Orthorhombic VNb from first principles

This crystal was built from TaNb (Fd-3m) by rearranging the Nb and Ta atoms into a pattern of space group Pmm2, then replacing Ta by V.

Method
The DFT code relaxed the cell in PBEsol, with the DFT code's soft PAW datasets, plane waves to 420 eV, Gaussian smearing of 0.1 eV. A copy was also relaxed with the hybrid HSE06.

Computing times, on virtual CPUs of a shared AMD EPYC server
Method | k-points | One run
PBEsol | 9×9×6 | 78 s on 1 CPU
r2SCAN | 9×9×6 | 69 s on 1 CPU
HSE06 | 7×7×5 | 99 s on 4 CPUs
HISS | 7×7×5 | 2.1 min on 4 CPUs
One run is the wall time to compute the 8-atom cell from scratch, at fixed geometry with those k-points, plus any analysis of its bands, orbitals and charges, which differs between methods.

HSE06 tends to make a metal's bands too wide and its moments too large, so a GGA is often nearer to measurement. The density of states is a broadened average over interpolated bands, and can be 20% or more from the value at the Fermi level itself.

Structure
The crystal is orthorhombic (Pmm2). Its primitive cell in POSCAR format:
VNb
1.0
-3.0763 0 3.0763
-3.1659 0 -3.1659
0 -6.2847 0
Nb V
4 4
Direct
0 0 0.0052
0.5 0.5 0.4917
0 0.5 0.7559
0 0 0.4953
0.5 0 0.2419
0 0.5 0.244
0.5 0 0.7585
0.5 0.5 0.0075

Properties
Method | Formation energy (eV/atom) | Volume per atom (Å³) | Bulk modulus (GPa) | Density of states at E_F (states/eV per atom)
PBEsol | 0.066 | 15.30 | 184 | 1.61
HSE06 | 0.070 | 15.54 | n/a | 1.09

It has no band gap in PBEsol, and the states at the Fermi level are mainly V d and Nb d. It has none in HSE06 or HISS either.

Experiment
The measured bulk modulus is 153.8 GPa at 295 K (Feng et al., 2022; on samples of about this composition whose sites are disordered), while PBEsol gives 184 GPa. The measured Young's modulus is 109.7 GPa at 295 K (Feng et al., 2022; on samples of about this composition whose sites are disordered), while PBEsol gives 70 GPa. The measured shear modulus is 39.7 GPa at 295 K (Feng et al., 2022; on samples of about this composition whose sites are disordered), while PBEsol gives 24 GPa. The measured Poisson's ratio is 0.381 at 295 K (Feng et al., 2022; on samples of about this composition whose sites are disordered), while PBEsol gives 0.44.

Stability
At 0 K, PBEsol finds no imaginary vibration at the zone centre, though r2SCAN in a DFT program finds almost no stiffness against one strain. In PBEsol it is unstable against its elements.